Computed properties of ZnGa2SnN4 (Pmm2)

The starting structure is that of GaAlP2 (P-4m2), with Al replaced by equal parts of Zn and Sn and P replaced by N in one ordered arrangement.

Method
r2SCAN: meta-GGA DFT (VASP), gave the structure
HSE06: hybrid DFT (VASP), at the r2SCAN geometry

Computing times, on virtual CPUs of a shared Intel Xeon server
Method | k-points | One run
r2SCAN (VASP) | 7×4×5 | 4.7 min on 1 CPU
mBJ (VASP) | 7×4×5 | 2.6 min on 1 CPU
rMGGAC (VASP) | 7×4×5 | 35 min on 1 CPU
PBE0 (VASP) | 4×2×3 | 3.2 min on 4 CPUs
HSE06 (VASP) | 5×3×4 | 6.2 min on 16 CPUs
One run is the wall time to compute the 8-atom cell from scratch, at fixed geometry with those k-points, plus any analysis of its bands, orbitals and charges, which differs between methods. Semilocal runs correct the energies, forces and stresses of HSE06 (VASP) for a coarse k-mesh, and a single run's time leaves them out.

A mobility here is the drift mobility that phonons alone allow, with no impurities, defects or alloy disorder; a Hall mobility can be 0.6 to 2 times that. It is from the Boltzmann equation at the r2SCAN geometry, with bands fitted to a separate HSE06 run and spin–orbit coupling added. The phonons and couplings are PBEsol's, as the program for them takes no meta-GGA. The phonons are adjusted to match the speeds of sound and zone-centre vibrations of r2SCAN (VASP), and PBEsol's permittivity is lowered by a rule tuned to measured ones. In tests with r2SCAN the mobility was 0.7 to 1.2 times the highest measured one for the purest crystals (Si, Ge, GaAs and InP). Across 33 crystals this ratio was typically 1.3, as it was with PBEsol, and between 0.8 and 5 in four cases out of five. A change of under about 10% can be numerical. The HSE06 k-mesh is coarse, which can put its gap about 0.05 eV off.

Structure
The crystal is orthorhombic (Pmm2). Its primitive cell in extended XYZ format, in Å:
8
Lattice="3.2851 0 0 0 6.5561 0 0 0 4.6427" pbc="T T T"
N 1.643 4.934 3.56
N 0 0 1.116
N 1.643 1.622 3.56
N 0 3.278 1.075
Zn 1.643 0 2.272
Ga 0 5.026 4.637
Ga 0 1.53 4.637
Sn 1.643 3.278 2.356

Properties
Band gap (eV): r2SCAN gives 0.22, HSE06 gives 1.07
Formation energy (eV/atom): r2SCAN gives −0.333
Volume per atom (Å³): r2SCAN gives 12.50
Electron mobility at 300 K (mean over directions), in cm²/(V s): r2SCAN gives 2156

The r2SCAN gap is so narrow that the bands may be crossed or inverted. PBE0 typically makes a semiconductor's gap 0.5 eV too wide. The hybrid PBE0 in the program VASP disagrees on the band gap, giving 1.79 eV.

Stability
At 0 K, r2SCAN finds no imaginary vibration at the zone centre.